Relaxed structures: InAlTe2

Films of InAlTe2 with (11-20) faces were cut to different thicknesses. Each has the bulk's composition, and bare surfaces. Indices refer to the conventional cell of the ordered crystal (R3m). The in-plane lattice was held at the bulk's, and all atoms relaxed.

InAlTe2 (R3m), relaxed in r2SCAN+SOC:
{"group": "R3m", "cell": {"a": 4.109, "c": 23.551}, "sites": [["Al", "3a", 0, 0, 0.8333], ["In", "3a", 0, 0, 0.9996], ["Te", "3a", 0, 0, 0.2344], ["Te", "3a", 0, 0, 0.4358]]}

The (11-20) surface of InAlTe2 (R3m), 4.1 Å film, relaxed in r2SCAN:
8
Lattice="8.2074 0.0377 0 -2.0863 6.8005 0 0 0 15.0291" pbc="T T F"
Te 2.392 0.445 6.23
Te 4.289 4.699 6.23
In -0.769 2.562 6.603
Al 3.34 2.572 7.534
Al 2.297 5.972 7.495
In -1.812 5.962 8.426
Te 5.332 1.299 8.799
Te 1.348 3.845 8.799

The (11-20) surface of InAlTe2 (R3m), 4.1 Å film, relaxed in PBEsol:
8
Lattice="7.9976 0.0025 0 -2.0618 6.7207 0 0 0 15.0291" pbc="T T F"
Te 2.276 0.436 6.221
Te 4.212 4.613 6.221
In -0.76 2.531 6.581
Al 3.243 2.525 7.549
Al 2.213 5.885 7.48
In -1.791 5.891 8.448
Te 5.243 1.253 8.808
Te 1.245 3.797 8.808

The (11-20) surface of InAlTe2 (R3m), 6.1 Å film, relaxed in r2SCAN:
12
Lattice="8.2074 0.0377 0 -2.0863 6.8005 0 0 0 17.0582" pbc="T T F"
In 6.907 3.358 6.041
Te 4.142 4.682 6.313
Te 0.72 6.668 6.404
Al 3.367 2.331 7.063
Te 5.596 1.515 8.529
Te 1.22 3.197 8.529
Al 2.409 5.755 8.529
In -1.586 6.769 8.529
Al 3.367 2.331 9.995
Te 4.142 4.682 10.746
Te 0.72 6.668 10.654
In 6.907 3.358 11.017

The (11-20) surface of InAlTe2 (R3m), 6.1 Å film, relaxed in PBEsol:
12
Lattice="7.9976 0.0025 0 -2.0618 6.7207 0 0 0 17.0582" pbc="T T F"
In 6.841 3.473 6.115
Te 4.014 4.651 6.376
Te 0.614 6.5 6.428
Al 3.276 2.256 7.083
Te 5.502 1.445 8.529
Te 1.101 3.089 8.529
Al 2.323 5.622 8.529
In -1.691 6.569 8.529
Al 3.276 2.256 9.975
Te 0.614 6.5 10.63
Te 4.014 4.651 10.682
In 6.841 3.473 10.943

The (11-20) surface of InAlTe2 (R3m), 8.1 Å film, relaxed in r2SCAN:
16
Lattice="8.2074 0.0377 0 -2.0863 6.8005 0 0 0 19.0873" pbc="T T F"
Te 2.543 0.404 5.666
Te 4.342 4.64 5.779
In 7.223 2.667 5.994
Al 3.357 2.513 7.028
Al 2.341 5.925 7.007
In -1.816 6.215 7.952
Te 1.265 3.763 8.18
Te 5.371 1.269 8.327
Te 4.327 4.669 10.761
Te 2.308 0.363 10.907
In -0.773 2.815 11.135
Al 3.384 2.525 12.08
Al 2.313 5.914 12.059
In 6.179 6.068 13.093
Te 5.385 1.24 13.309
Te 1.5 3.804 13.421

The (11-20) surface of InAlTe2 (R3m), 8.1 Å film, relaxed in PBEsol:
16
Lattice="7.9976 0.0025 0 -2.0618 6.7207 0 0 0 19.0873" pbc="T T F"
Te 2.711 0.337 5.813
Te 4.289 4.529 6.057
In 6.84 2.438 6.346
Al 3.266 2.425 7.321
Al 2.328 5.783 7.396
In -1.797 6.586 7.806
Te 1.062 3.591 8.386
Te 5.18 1.247 8.776
Te 4.15 4.607 10.311
Te 2.093 0.23 10.701
In -0.766 3.226 11.281
Al 3.359 2.422 11.691
Al 2.235 5.785 11.766
In 5.809 5.798 12.741
Te 5.32 1.168 13.03
Te 1.68 3.698 13.275

The (11-20) surface of InAlTe2 (R3m), 10.1 Å film, relaxed in r2SCAN:
20
Lattice="8.2074 0.0377 0 -2.0863 6.8005 0 0 0 21.1164" pbc="T T F"
Te 3.987 4.51 6.025
Te 0.728 6.567 6.212
Al 3.458 2.159 7.051
In 6.716 4.077 7.175
Al 2.488 5.582 8.135
In 0.466 0.002 8.366
Te 5.502 1.405 8.56
Te 1.461 2.968 8.589
Al 3.352 2.288 10.558
In 6.978 3.719 10.558
Te 4.122 4.908 10.558
Te 0.557 6.455 10.558
Te 1.461 2.968 12.527
Te 5.502 1.405 12.556
In 0.466 0.002 12.75
Al 2.488 5.582 12.982
In 6.716 4.077 13.941
Al 3.458 2.159 14.066
Te 0.728 6.567 14.904
Te 3.987 4.51 15.091

The (11-20) surface of InAlTe2 (R3m), 10.1 Å film, relaxed in PBEsol:
20
Lattice="7.9976 0.0025 0 -2.0618 6.7207 0 0 0 21.1164" pbc="T T F"
Te 3.869 4.529 6.132
Te 0.649 6.455 6.258
Al 3.364 2.14 7.071
In 6.634 3.974 7.147
Al 2.327 5.511 8.264
In -1.724 6.653 8.431
Te 5.41 1.395 8.6
Te 1.374 2.868 8.646
Al 3.34 2.237 10.558
In 6.816 3.647 10.558
Te 4.026 4.888 10.558
Te 0.556 6.319 10.558
Te 5.41 1.395 12.517
Te 1.374 2.868 12.47
In -1.724 6.653 12.685
Al 2.327 5.511 12.852
Al 3.364 2.14 14.045
In 6.634 3.974 13.97
Te 0.649 6.455 14.858
Te 3.869 4.529 14.984

The (11-20) surface of InAlTe2 (R3m), 10.1 Å film, relaxed in r2SCAN+SOC:
20
Lattice="8.1977 0.0339 0 -2.087 6.8029 0 0 0 21.1164" pbc="T T F"
Te 3.987 4.503 6.011
Te 0.719 6.564 6.202
Al 3.453 2.153 7.042
In 6.702 4.083 7.19
Al 2.488 5.579 8.118
In 0.461 0.006 8.367
Te 5.494 1.399 8.558
Te 1.46 2.97 8.585
Al 3.352 2.287 10.558
In 6.972 3.725 10.558
Te 4.118 4.908 10.558
Te 0.541 6.459 10.558
Te 1.46 2.97 12.531
Te 5.494 1.399 12.558
In 0.461 0.006 12.749
Al 2.488 5.579 12.999
In 6.702 4.083 13.926
Al 3.453 2.153 14.074
Te 0.719 6.564 14.914
Te 3.987 4.503 15.106
